Relaxed structures: Sc3ZnGa2

In Sc3ZnGa2, every Zn atom was replaced by Mg, Ag, Cd or Hg. Each began in the structure of Sc3ZnGa2, and the atoms and the lattice relaxed within its symmetry.

Sc3ZnGa2 (P4/mmm), relaxed in GAM (VASP):
{"group": "P4/mmm", "cell": {"a": 3.36, "c": 10.095}, "sites": [["Ga", "2h", 0.5, 0.5, 0.1685], ["Sc", "1a", 0, 0, 0], ["Sc", "2g", 0, 0, 0.3337], ["Zn", "1d", 0.5, 0.5, 0.5]]}

Sc3ZnGa2 (P4/mmm), relaxed in r2SCAN+D3(BJ) (our DFT code):
{"group": "P4/mmm", "cell": {"a": 3.297, "c": 10.027}, "sites": [["Ga", "2h", 0.5, 0.5, 0.1716], ["Sc", "1a", 0, 0, 0], ["Sc", "2g", 0, 0, 0.3368], ["Zn", "1d", 0.5, 0.5, 0.5]]}

Sc3ZnGa2 (P4/mmm), relaxed in HSEsol (our DFT code):
{"group": "P4/mmm", "cell": {"a": 3.294, "c": 10.021}, "sites": [["Ga", "2h", 0.5, 0.5, 0.1713], ["Sc", "1a", 0, 0, 0], ["Sc", "2g", 0, 0, 0.3358], ["Zn", "1d", 0.5, 0.5, 0.5]]}

Sc3MgGa2 (P4/mmm), relaxed in PBEsol (our DFT code):
{"group": "P4/mmm", "cell": {"a": 3.384, "c": 10.181}, "sites": [["Ga", "2h", 0.5, 0.5, 0.1624], ["Mg", "1d", 0.5, 0.5, 0.5], ["Sc", "1a", 0, 0, 0], ["Sc", "2g", 0, 0, 0.3151]]}

Sc3MgGa2 (P4/mmm), relaxed in GAM (VASP):
{"group": "P4/mmm", "cell": {"a": 3.411, "c": 10.354}, "sites": [["Ga", "2h", 0.5, 0.5, 0.1614], ["Mg", "1d", 0.5, 0.5, 0.5], ["Sc", "1a", 0, 0, 0], ["Sc", "2g", 0, 0, 0.3194]]}

Sc3MgGa2 (P4/mmm), relaxed in r2SCAN+D3(BJ) (our DFT code):
{"group": "P4/mmm", "cell": {"a": 3.402, "c": 10.127}, "sites": [["Ga", "2h", 0.5, 0.5, 0.1636], ["Mg", "1d", 0.5, 0.5, 0.5], ["Sc", "1a", 0, 0, 0], ["Sc", "2g", 0, 0, 0.317]]}

Sc3MgGa2 (P4/mmm), relaxed in HSEsol (our DFT code):
{"group": "P4/mmm", "cell": {"a": 3.385, "c": 10.188}, "sites": [["Ga", "2h", 0.5, 0.5, 0.1638], ["Mg", "1d", 0.5, 0.5, 0.5], ["Sc", "1a", 0, 0, 0], ["Sc", "2g", 0, 0, 0.317]]}

Sc3MgGa2 (P4/mmm), relaxed in HSE06 (our DFT code):
{"group": "P4/mmm", "cell": {"a": 3.418, "c": 10.281}, "sites": [["Ga", "2h", 0.5, 0.5, 0.1643], ["Mg", "1d", 0.5, 0.5, 0.5], ["Sc", "1a", 0, 0, 0], ["Sc", "2g", 0, 0, 0.3176]]}

Sc3AgGa2 (P4/mmm), relaxed in PBEsol (our DFT code):
{"group": "P4/mmm", "cell": {"a": 3.324, "c": 10.08}, "sites": [["Ag", "1d", 0.5, 0.5, 0.5], ["Ga", "2h", 0.5, 0.5, 0.1659], ["Sc", "1a", 0, 0, 0], ["Sc", "2g", 0, 0, 0.3272]]}

Sc3AgGa2 (P4/mmm), relaxed in GAM (VASP):
{"group": "P4/mmm", "cell": {"a": 3.34, "c": 10.585}, "sites": [["Ag", "1d", 0.5, 0.5, 0.5], ["Ga", "2h", 0.5, 0.5, 0.1619], ["Sc", "1a", 0, 0, 0], ["Sc", "2g", 0, 0, 0.3205]]}

Sc3AgGa2 (P4/mmm), relaxed in r2SCAN+D3(BJ) (our DFT code):
{"group": "P4/mmm", "cell": {"a": 3.341, "c": 10.059}, "sites": [["Ag", "1d", 0.5, 0.5, 0.5], ["Ga", "2h", 0.5, 0.5, 0.1658], ["Sc", "1a", 0, 0, 0], ["Sc", "2g", 0, 0, 0.3273]]}

Sc3AgGa2 (P4/mmm), relaxed in HSEsol (our DFT code):
{"group": "P4/mmm", "cell": {"a": 3.289, "c": 10.355}, "sites": [["Ag", "1d", 0.5, 0.5, 0.5], ["Ga", "2h", 0.5, 0.5, 0.1673], ["Sc", "1a", 0, 0, 0], ["Sc", "2g", 0, 0, 0.3284]]}

Sc3AgGa2 (P4/mmm), relaxed in HSE06 (our DFT code):
{"group": "P4/mmm", "cell": {"a": 3.325, "c": 10.46}, "sites": [["Ag", "1d", 0.5, 0.5, 0.5], ["Ga", "2h", 0.5, 0.5, 0.1674], ["Sc", "1a", 0, 0, 0], ["Sc", "2g", 0, 0, 0.3282]]}

Sc3CdGa2 (P4/mmm), relaxed in PBEsol (our DFT code):
{"group": "P4/mmm", "cell": {"a": 3.325, "c": 10.353}, "sites": [["Cd", "1d", 0.5, 0.5, 0.5], ["Ga", "2h", 0.5, 0.5, 0.1618], ["Sc", "1a", 0, 0, 0], ["Sc", "2g", 0, 0, 0.3178]]}

Sc3CdGa2 (P4/mmm), relaxed in GAM (VASP):
{"group": "P4/mmm", "cell": {"a": 3.393, "c": 10.515}, "sites": [["Cd", "1d", 0.5, 0.5, 0.5], ["Ga", "2h", 0.5, 0.5, 0.1586], ["Sc", "1a", 0, 0, 0], ["Sc", "2g", 0, 0, 0.3153]]}

Sc3CdGa2 (P4/mmm), relaxed in r2SCAN+D3(BJ) (our DFT code):
{"group": "P4/mmm", "cell": {"a": 3.351, "c": 10.281}, "sites": [["Cd", "1d", 0.5, 0.5, 0.5], ["Ga", "2h", 0.5, 0.5, 0.162], ["Sc", "1a", 0, 0, 0], ["Sc", "2g", 0, 0, 0.3183]]}

Sc3CdGa2 (P4/mmm), relaxed in HSEsol (our DFT code):
{"group": "P4/mmm", "cell": {"a": 3.352, "c": 10.229}, "sites": [["Cd", "1d", 0.5, 0.5, 0.5], ["Ga", "2h", 0.5, 0.5, 0.1623], ["Sc", "1a", 0, 0, 0], ["Sc", "2g", 0, 0, 0.3189]]}

Sc3CdGa2 (P4/mmm), relaxed in HSE06 (our DFT code):
{"group": "P4/mmm", "cell": {"a": 3.388, "c": 10.341}, "sites": [["Cd", "1d", 0.5, 0.5, 0.5], ["Ga", "2h", 0.5, 0.5, 0.1623], ["Sc", "1a", 0, 0, 0], ["Sc", "2g", 0, 0, 0.3185]]}

Sc3HgGa2 (P4/mmm), relaxed in PBEsol (our DFT code):
{"group": "P4/mmm", "cell": {"a": 3.319, "c": 10.369}, "sites": [["Ga", "2h", 0.5, 0.5, 0.1616], ["Hg", "1d", 0.5, 0.5, 0.5], ["Sc", "1a", 0, 0, 0], ["Sc", "2g", 0, 0, 0.3196]]}

Sc3HgGa2 (P4/mmm), relaxed in GAM (VASP):
{"group": "P4/mmm", "cell": {"a": 3.388, "c": 10.55}, "sites": [["Ga", "2h", 0.5, 0.5, 0.1583], ["Hg", "1d", 0.5, 0.5, 0.5], ["Sc", "1a", 0, 0, 0], ["Sc", "2g", 0, 0, 0.3156]]}

Sc3HgGa2 (P4/mmm), relaxed in r2SCAN+D3(BJ) (our DFT code):
{"group": "P4/mmm", "cell": {"a": 3.326, "c": 10.408}, "sites": [["Ga", "2h", 0.5, 0.5, 0.1619], ["Hg", "1d", 0.5, 0.5, 0.5], ["Sc", "1a", 0, 0, 0], ["Sc", "2g", 0, 0, 0.3199]]}

Sc3HgGa2 (P4/mmm), relaxed in HSEsol (our DFT code):
{"group": "P4/mmm", "cell": {"a": 3.352, "c": 10.197}, "sites": [["Ga", "2h", 0.5, 0.5, 0.1621], ["Hg", "1d", 0.5, 0.5, 0.5], ["Sc", "1a", 0, 0, 0], ["Sc", "2g", 0, 0, 0.3214]]}

Sc3HgGa2 (P4/mmm), relaxed in HSE06 (our DFT code):
{"group": "P4/mmm", "cell": {"a": 3.388, "c": 10.303}, "sites": [["Ga", "2h", 0.5, 0.5, 0.1621], ["Hg", "1d", 0.5, 0.5, 0.5], ["Sc", "1a", 0, 0, 0], ["Sc", "2g", 0, 0, 0.3213]]}

Sc3MgGa2 (P4/mmm), held on the lattice of Sc3ZnGa2, relaxed in r2SCAN (our DFT code):
{"group": "P4/mmm", "cell": {"a": 3.317, "c": 10.116}, "sites": [["Ga", "2h", 0.5, 0.5, 0.1643], ["Mg", "1d", 0.5, 0.5, 0.5], ["Sc", "1a", 0, 0, 0], ["Sc", "2g", 0, 0, 0.3189]]}

Sc3MgGa2 (P4/mmm), held on the lattice of Sc3ZnGa2, relaxed in PBEsol (our DFT code):
{"group": "P4/mmm", "cell": {"a": 3.287, "c": 10.025}, "sites": [["Ga", "2h", 0.5, 0.5, 0.1636], ["Mg", "1d", 0.5, 0.5, 0.5], ["Sc", "1a", 0, 0, 0], ["Sc", "2g", 0, 0, 0.3182]]}

Sc3MgGa2 (P4/mmm), held on the lattice of Sc3ZnGa2, relaxed in GAM (VASP):
{"group": "P4/mmm", "cell": {"a": 3.36, "c": 10.095}, "sites": [["Ga", "2h", 0.5, 0.5, 0.1625], ["Mg", "1d", 0.5, 0.5, 0.5], ["Sc", "1a", 0, 0, 0], ["Sc", "2g", 0, 0, 0.3216]]}

Sc3MgGa2 (P4/mmm), held on the lattice of Sc3ZnGa2, relaxed in r2SCAN+D3(BJ) (our DFT code):
{"group": "P4/mmm", "cell": {"a": 3.297, "c": 10.028}, "sites": [["Ga", "2h", 0.5, 0.5, 0.1645], ["Mg", "1d", 0.5, 0.5, 0.5], ["Sc", "1a", 0, 0, 0], ["Sc", "2g", 0, 0, 0.3195]]}

Sc3MgGa2 (P4/mmm), held on the lattice of Sc3ZnGa2, relaxed in HSEsol (our DFT code):
{"group": "P4/mmm", "cell": {"a": 3.295, "c": 10.019}, "sites": [["Ga", "2h", 0.5, 0.5, 0.1649], ["Mg", "1d", 0.5, 0.5, 0.5], ["Sc", "1a", 0, 0, 0], ["Sc", "2g", 0, 0, 0.3199]]}

Sc3MgGa2 (P4/mmm), held on the lattice of Sc3ZnGa2, relaxed in HSE06 (our DFT code):
{"group": "P4/mmm", "cell": {"a": 3.331, "c": 10.125}, "sites": [["Ga", "2h", 0.5, 0.5, 0.1653], ["Mg", "1d", 0.5, 0.5, 0.5], ["Sc", "1a", 0, 0, 0], ["Sc", "2g", 0, 0, 0.3202]]}
